Relaxed structures: HgO

Biaxial strain was applied to HgO in the (001) plane. Positive strain is tensile. The atoms and the rest of the lattice relaxed, so that the only stress is the imposed one.

HgO (Pnma), relaxed in LDA (VASP):
{"group": "Pnma", "cell": {"a": 6.645, "b": 5.334, "c": 3.465}, "sites": [["Hg", "4c", 0.1163, 0.75, 0.7507], ["O", "4c", 0.1346, 0.25, 0.9024]]}

HgO (Pnma), -2% biaxial strain in the (001) plane, relaxed in HSE06+D3 (VASP):
{"group": "Pnma", "cell": {"a": 6.515, "b": 5.602, "c": 3.698}, "sites": [["Hg", "4c", 0.1129, 0.75, 0.7551], ["O", "4c", 0.1397, 0.25, 0.922]]}

HgO (Pnma), -2% biaxial strain in the (001) plane, relaxed in rVV10 (our DFT code):
{"group": "Pnma", "cell": {"a": 6.632, "b": 5.471, "c": 3.701}, "sites": [["Hg", "4c", 0.1116, 0.75, 0.7503], ["O", "4c", 0.1393, 0.25, 0.9103]]}

HgO (Pnma), -2% biaxial strain in the (001) plane, relaxed in r2SCAN+D3(BJ) (our DFT code):
{"group": "Pnma", "cell": {"a": 6.508, "b": 5.419, "c": 3.623}, "sites": [["Hg", "4c", 0.1107, 0.75, 0.7502], ["O", "4c", 0.14, 0.25, 0.9127]]}

HgO (Pnma), -2% biaxial strain in the (001) plane, relaxed in PBEsol+D3(BJ) (SIESTA) (doubtful: it relaxed to a cell whose proportions differ from the given one's by over 8%):
{"group": "Pnma", "cell": {"a": 6.533, "b": 4.927, "c": 3.495}, "sites": [["Hg", "4c", 0.1177, 0.75, 0.7464], ["O", "4c", 0.1324, 0.25, 0.8386]]}

HgO (Pnma), -1% biaxial strain in the (001) plane, relaxed in HSE06+D3 (VASP):
{"group": "Pnma", "cell": {"a": 6.582, "b": 5.659, "c": 3.66}, "sites": [["Hg", "4c", 0.1143, 0.75, 0.7554], ["O", "4c", 0.1382, 0.25, 0.925]]}

HgO (Pnma), -1% biaxial strain in the (001) plane, relaxed in rVV10 (our DFT code):
{"group": "Pnma", "cell": {"a": 6.7, "b": 5.527, "c": 3.656}, "sites": [["Hg", "4c", 0.1135, 0.75, 0.7514], ["O", "4c", 0.1377, 0.25, 0.9126]]}

HgO (Pnma), -1% biaxial strain in the (001) plane, relaxed in r2SCAN+D3(BJ) (our DFT code):
{"group": "Pnma", "cell": {"a": 6.574, "b": 5.474, "c": 3.581}, "sites": [["Hg", "4c", 0.1128, 0.75, 0.751], ["O", "4c", 0.1382, 0.25, 0.9151]]}

HgO (Pnma), -1% biaxial strain in the (001) plane, relaxed in PBEsol+D3(BJ) (SIESTA) (doubtful: it relaxed to a cell whose proportions differ from the given one's by over 8%):
{"group": "Pnma", "cell": {"a": 6.599, "b": 4.977, "c": 3.457}, "sites": [["Hg", "4c", 0.1189, 0.75, 0.7474], ["O", "4c", 0.1315, 0.25, 0.8445]]}

HgO (Pnma), +1% biaxial strain in the (001) plane, relaxed in HSE06+D3 (VASP):
{"group": "Pnma", "cell": {"a": 6.715, "b": 5.773, "c": 3.592}, "sites": [["Hg", "4c", 0.1168, 0.75, 0.7559], ["O", "4c", 0.1356, 0.25, 0.9322]]}

HgO (Pnma), +1% biaxial strain in the (001) plane, relaxed in rVV10 (our DFT code):
{"group": "Pnma", "cell": {"a": 6.835, "b": 5.639, "c": 3.575}, "sites": [["Hg", "4c", 0.1164, 0.75, 0.7533], ["O", "4c", 0.1352, 0.25, 0.9182]]}

HgO (Pnma), +1% biaxial strain in the (001) plane, relaxed in r2SCAN+D3(BJ) (our DFT code):
{"group": "Pnma", "cell": {"a": 6.707, "b": 5.585, "c": 3.503}, "sites": [["Hg", "4c", 0.1159, 0.75, 0.7524], ["O", "4c", 0.1354, 0.25, 0.9214]]}

HgO (Pnma), +1% biaxial strain in the (001) plane, relaxed in PBEsol+D3(BJ) (SIESTA) (doubtful: it relaxed to a cell whose proportions differ from the given one's by over 8%):
{"group": "Pnma", "cell": {"a": 6.733, "b": 5.077, "c": 3.377}, "sites": [["Hg", "4c", 0.1204, 0.75, 0.749], ["O", "4c", 0.1305, 0.25, 0.8539]]}

HgO (Pnma), +2% biaxial strain in the (001) plane, relaxed in HSE06+D3 (VASP):
{"group": "Pnma", "cell": {"a": 6.781, "b": 5.831, "c": 3.565}, "sites": [["Hg", "4c", 0.1174, 0.75, 0.7561], ["O", "4c", 0.1349, 0.25, 0.9369]]}

HgO (Pnma), +2% biaxial strain in the (001) plane, relaxed in rVV10 (our DFT code):
{"group": "Pnma", "cell": {"a": 6.903, "b": 5.695, "c": 3.539}, "sites": [["Hg", "4c", 0.1176, 0.75, 0.7541], ["O", "4c", 0.1343, 0.25, 0.9216]]}

HgO (Pnma), +2% biaxial strain in the (001) plane, relaxed in r2SCAN+D3(BJ) (our DFT code):
{"group": "Pnma", "cell": {"a": 6.774, "b": 5.64, "c": 3.468}, "sites": [["Hg", "4c", 0.1171, 0.75, 0.7531], ["O", "4c", 0.1343, 0.25, 0.9252]]}

HgO (Pnma), +2% biaxial strain in the (001) plane, relaxed in LDA (VASP):
{"group": "Pnma", "cell": {"a": 6.777, "b": 5.441, "c": 3.387}, "sites": [["Hg", "4c", 0.1188, 0.75, 0.7534], ["O", "4c", 0.1328, 0.25, 0.9092]]}

HgO (Pnma), +2% biaxial strain in the (001) plane, relaxed in PBEsol+D3(BJ) (SIESTA) (doubtful: it relaxed to a cell whose proportions differ from the given one's by over 8%):
{"group": "Pnma", "cell": {"a": 6.799, "b": 5.128, "c": 3.337}, "sites": [["Hg", "4c", 0.1211, 0.75, 0.7498], ["O", "4c", 0.13, 0.25, 0.858]]}

HgO (Pnma), +2% biaxial strain in the (001) plane, other dimensions held, relaxed in HSE06+D3 (VASP):
{"group": "Pnma", "cell": {"a": 6.781, "b": 5.831, "c": 3.627}, "sites": [["Hg", "4c", 0.1168, 0.75, 0.7563], ["O", "4c", 0.1357, 0.25, 0.9428]]}

HgO (Pnma), +2% biaxial strain in the (001) plane, other dimensions held, relaxed in rVV10 (our DFT code):
{"group": "Pnma", "cell": {"a": 6.903, "b": 5.695, "c": 3.614}, "sites": [["Hg", "4c", 0.1167, 0.75, 0.7546], ["O", "4c", 0.1353, 0.25, 0.9292]]}

HgO (Pnma), +2% biaxial strain in the (001) plane, other dimensions held, relaxed in r2SCAN+D3(BJ) (our DFT code):
{"group": "Pnma", "cell": {"a": 6.774, "b": 5.64, "c": 3.54}, "sites": [["Hg", "4c", 0.1162, 0.75, 0.7535], ["O", "4c", 0.1354, 0.25, 0.9325]]}

HgO (Pnma), +2% biaxial strain in the (001) plane, other dimensions held, relaxed in PBEsol+D3(BJ) (SIESTA) (doubtful: it relaxed to a cell whose proportions differ from the given one's by over 8%):
{"group": "Pnma", "cell": {"a": 6.799, "b": 5.128, "c": 3.416}, "sites": [["Hg", "4c", 0.1201, 0.75, 0.751], ["O", "4c", 0.1315, 0.25, 0.8685]]}
